Ti2Co4GaAl (P4/mmm)

This crystal was derived from Ti2Co4GaAl (P4/mmm) by rearranging the Ti and Ga atoms into a pattern of space group P4/mmm.

Method
VASP relaxed the cell in r2SCAN, with PBE PAW potentials (Al, Ti_sv, Co, Ga_d), a 500 eV cutoff, Gaussian smearing of 0.1 eV. A copy was also relaxed with PBEsol (VASP) and the machine-learned potential MACE-MPA-0.

Computing times, on virtual CPUs of a shared AMD EPYC server
Method | k-points | One run
r2SCAN (VASP) | 9×9×6 | not given
PBEsol (VASP) | 9×9×6 | not given
SCAN (VASP) | 9×9×6 | not given
OFR2 (VASP) | 9×9×6 | not given
MACE-MPA-0 | n/a | under 1 s on 1 CPU
PBEsol+DMFT (w2dynamics) | 10×10×8 | 18 min on 8 CPUs
One run is the wall time to compute the 8-atom cell from scratch, at fixed geometry with those k-points, plus any analysis of its bands, orbitals and charges, which differs between methods. DMFT's k-points and times are for primitive cells, which can have fewer atoms, and one run covers its bands and all the iterations of its loop.

r2SCAN tends to overstate a metal's moments. Optical values are for the mean permittivity over polarisations, from direct transitions, broadened by 0.1 eV or more, and lack excitons, local fields and phonons. They have a k-mesh of their own (14×14×10), which can leave them a few per cent off. Free electrons have Gaussian fillings of 0.2 eV here, and an assumed damping of 0.1 eV. In tests on known metals, the reflectance of orange or red light was typically 5 points off, but up to 30 in coloured ones such as copper and gold. The spins were started parallel, and another order may lie lower.

Structure
The crystal is tetragonal (P4/mmm). Its primitive cell in extended XYZ format, in Å:
8
Lattice="4.09 0 0 0 4.09 0 0 0 5.8794" pbc="T T T"
Al 2.045 2.045 0
Ti 0 0 0
Ti 0 0 2.94
Ga 2.045 2.045 2.94
Co 0 2.045 1.458
Co 0 2.045 4.422
Co 2.045 0 1.458
Co 2.045 0 4.422

Properties
Formation energy (eV/atom): r2SCAN gives −0.480, PBEsol gives −0.525, MACE-MPA-0 gives −0.484
Spin moment per atom (μB): r2SCAN gives 0.25, PBEsol gives 0.18
Volume per atom (Å³): r2SCAN gives 12.29, PBEsol gives 11.94, MACE-MPA-0 gives 12.39
Reflectance at 589 nm (%): r2SCAN gives 52.2, PBEsol gives 55.7
Refractive index at 589 nm: r2SCAN gives 4.97, PBEsol gives 5.10

It has no band gap in r2SCAN. In GPAW, PBEsol gives a refractive index at 589 nm of 4.69 (while in VASP it gives 5.10). Dynamical mean-field theory (PBEsol+DMFT in w2dynamics; U = 7.3 eV and J = 0.88 eV on Co d; U = 3.7 eV and J = 0.57 eV on Ti d) describes the paramagnet at 600 K. Such results depend on U and J. The paramagnet is a Fermi liquid. It has a mass enhancement of 1.6 and no large unscreened d moment.

Stability
At 0 K, MACE-MPA-0 finds no imaginary vibration in a supercell of 64 atoms.